In3Ga2AlN6 (P3m1)

This crystal was modelled from In3Ga2AlSb6 (P3m1; itself made from InSb by substitution) by rearranging the Al and Ga atoms into a pattern of space group P3m1, then replacing Sb by N.

The DFT code relaxed the cell in PBEsol, with the DFT code's soft PAW datasets, plane waves to 420 eV, Gaussian smearing of 0.02 eV. That geometry also served for the hybrid HSE03. A copy was also relaxed with the machine-learned potential SevenNet-0+D3(BJ).

Computing times, on virtual CPUs of a shared Intel Xeon (Granite Rapids) server
Method | k-points | One run
PBEsol | 7×7×1 | 1.8 min on 1 CPU
HSE03 | 4×4×1 | 4.5 min on 2 CPUs
SevenNet-0+D3(BJ) | n/a | under 1 s on 1 CPU
One run is the wall time to compute the 24-atom cell from scratch, at fixed geometry with those k-points, plus any analysis of its bands, orbitals and charges, which differs between methods.

The crystal is trigonal (P3m1). Its primitive cell in extended XYZ format, in Å:
24
Lattice="3.3328 0 0 -1.6664 2.8863 0 0 0 33.014" pbc="T T T"
Al 1.666 0.962 5.614
Al 1.666 0.962 13.61
Ga 1.666 0.962 22.075
Ga 0 1.924 11.102
Ga 0 1.924 27.607
Ga 1.666 0.962 30.156
In 0 0 32.916
In 0 0 16.322
In 0 1.924 2.893
In 0 1.924 19.308
In 0 0 8.329
In 0 0 24.839
N 0 0 2.036
N 0 0 18.454
N 0 1.924 5.073
N 0 1.924 21.475
N 1.666 0.962 7.478
N 1.666 0.962 23.996
N 0 0 10.49
N 0 0 27.004
N 0 1.924 13.054
N 0 1.924 29.551
N 1.666 0.962 15.472
N 1.666 0.962 32.075

At 0 K, SevenNet-0+D3(BJ) finds no imaginary vibration at the zone centre.

Property | PBEsol | HSE03 | SevenNet-0+D3(BJ)
Band gap (eV) | 0.24 | 1.12 | n/a
Formation energy (eV/atom) | −0.342 | n/a | −0.383
Volume per atom (Å³) | 13.23 | n/a | 13.39
Bulk modulus (GPa) | n/a | n/a | 155

The PBEsol gap is so narrow that the bands may be crossed or inverted.